Nb4GeSiN2 (P-6m2)

Nb4GeSiN2 was built from V4GeSiN2 (P-6m2) by replacing V by Nb.

Structure relaxed by r2SCAN in our DFT code. Relaxed separately: PBEsol (our DFT code).

Computing times, on virtual CPUs of a shared AMD EPYC server
Method | k-points | One run
r2SCAN (our DFT code) | 16×16×3 | 56 s on 1 CPU
PBEsol (our DFT code) | 16×16×3 | 36 s on 1 CPU
SCAN (GPAW) | 16×16×3 | not given
HSE06 (our DFT code) | 13×13×3 | 42 s on 8 CPUs
HISS+SOC (our DFT code) | 13×13×3 | 2.8 min on 16 CPUs
PBEsol+DMFT (w2dynamics) | 18×18×4 | not given
One run is the wall time to compute the 8-atom cell from scratch, at fixed geometry with those k-points, plus any analysis of its bands, orbitals and charges, which differs between methods. DMFT's k-points and times are for primitive cells, which can have fewer atoms, and one run covers its bands and all the iterations of its loop.

The resistivity is only the part that phonons cause in a perfect, ordered crystal, by the Boltzmann equation with harmonic phonons and no thermal expansion. In tests, half of 74 compounds measured 1.1 to 2 times r2SCAN's value, or 1.2 to 2.1 times PBEsol's, in part from their defects. A quarter measured more, carbides often several times as much, and a few about a third less than was computed. The mean over directions is the inverse of the mean conductivity, and is near a polycrystal's value.

The crystal is hexagonal (P-6m2). Its primitive cell in JSON:
{"lattice_angstrom": [[3.2591, 0.0, 0.0], [-1.6296, 2.8225, 0.0], [0.0, 0.0, 12.1046]], "species": ["N", "N", "Si", "Nb", "Nb", "Nb", "Nb", "Ge"], "fractional": [[0.6667, 0.3333, 0.2517], [0.6667, 0.3333, 0.7483], [0.3333, 0.6667, 0.5], [0.0, 0.0, 0.3462], [0.0, 0.0, 0.6538], [0.3333, 0.6667, 0.1608], [0.3333, 0.6667, 0.8392], [0.0, 0.0, 0.0]]}

At 0 K, r2SCAN finds no imaginary vibration in a supercell of 400 atoms.

Formation energy (eV/atom): r2SCAN gives −0.759, PBEsol gives −0.835
Volume per atom (Å³): r2SCAN gives 13.92, PBEsol gives 13.64
Resistivity from phonons at 300 K (mean over directions), in μΩ cm: r2SCAN gives 45.5, PBEsol gives 28.4
Bulk modulus (GPa): PBEsol gives 219

It has no band gap in r2SCAN, and the states at the Fermi level are mainly Nb d. It has none in HSE06 or HISS+SOC either. Dynamical mean-field theory (PBEsol+DMFT in w2dynamics; U = 3.1 eV and J = 0.48 eV on Nb d; a static U of 6 eV on N p) describes the paramagnet at 600 K. Such results depend on U and J, and some true Mott insulators stay metals. The paramagnet is a Fermi liquid. It has a mass enhancement of 1.1 and no large unscreened d moment.